Computed properties of Y2TiInN (P4/mmm)

This crystal was derived from Y2HfInN (P4/mmm) by replacing Hf by Ti.

How was it computed?
r2SCAN: meta-GGA DFT (our DFT code), gave the structure
HSE06: hybrid DFT (our DFT code), at the r2SCAN geometry

Computing times, on virtual CPUs of a shared AMD EPYC server
Method | k-points | One run
r2SCAN (our DFT code) | 8×8×9 | 58 s on 1 CPU
r2SCAN+SOC (VASP) | 8×8×9 | not given
r2SCAN+rVV10 (our DFT code) | 8×8×9 | 46 s on 1 CPU
TM (VASP) | 8×8×9 | not given
HSE06 (our DFT code) | 7×7×7 | 38 s on 6 CPUs
HSE12s (our DFT code) | 5×5×5 | 47 s on 2 CPUs
PBEsol+DMFT (w2dynamics) | 10×8×8 | not given
One run is the wall time to compute the 5-atom cell from scratch, at fixed geometry with those k-points, plus any analysis of its bands, orbitals and charges, which differs between methods. DMFT's k-points and times are for primitive cells, which can have fewer atoms, and one run covers its bands and all the iterations of its loop.

r2SCAN tends to overstate a metal's moments. The plasma energy is the unscreened one, from the bands' slopes on the Fermi surface, which was sampled on a fine grid of its own, and not on the k-mesh. It is not the plasmon's energy, which is shifted by transitions between bands. Among metals that have been measured, Drude fits to optical data mostly come within 10% of such values for simple and noble metals. They are up to about 40% lower for transition metals and their compounds, and lower still for strongly correlated ones. The mean over directions is a root mean square. HSE06 tends to make a metal's bands too wide and its moments too large, so a GGA is often nearer to measurement. Bulk Y2TiInN was computed with parallel spins. At its relaxed geometry under PBEsol, the lower of two antiparallel starts ends within 15 meV per magnetic atom, so the true order is left open. That test may not hold for r2SCAN, which finds much larger moments.

What does the calculation predict?
Property | r2SCAN | HSE06
Formation energy (eV/atom) | −1.103 | n/a
Spin moment per atom (μB) | 0.36 | 0.38
Volume per atom (Å³) | 20.06 | n/a
Drude plasma energy (mean over directions), in eV | 1.91 | n/a

It has no band gap in r2SCAN, and the states at the Fermi level are mainly Y d and Ti d. It has none in HSE06 either. PBEsol in our DFT code disagrees on the Drude plasma energy (mean over directions), giving 2.89 eV. Dynamical mean-field theory (PBEsol+DMFT in w2dynamics; U = 4.6 eV and J = 0.57 eV on Ti d; a static U of 6 eV on N p) describes the paramagnet at 600 K. Such results depend on U and J, and some true Mott insulators stay metals. The paramagnet is a metal whose quasiparticles are damped, so its mass enhancement is rough. It has a mass enhancement of 2.3 and unscreened d moments of up to 0.8 μB.

What is known of its stability?
At 0 K, PBEsol in our DFT code finds no imaginary vibration at the zone centre, though the machine-learned potential SevenNet-0 finds it unstable, with imaginary vibration in a supercell of 80 atoms (down to 26i cm⁻¹).

Where are the atoms?
The crystal is tetragonal (P4/mmm). Its primitive cell in fractional coordinates:
a, b, c = 4.92, 4.92, 4.144 Å; α, β, γ = 90°, 90°, 90°
N 0 0 0.5
Y 0 0.5 0.5
Y 0.5 0 0.5
In 0.5 0.5 0
Ti 0 0 0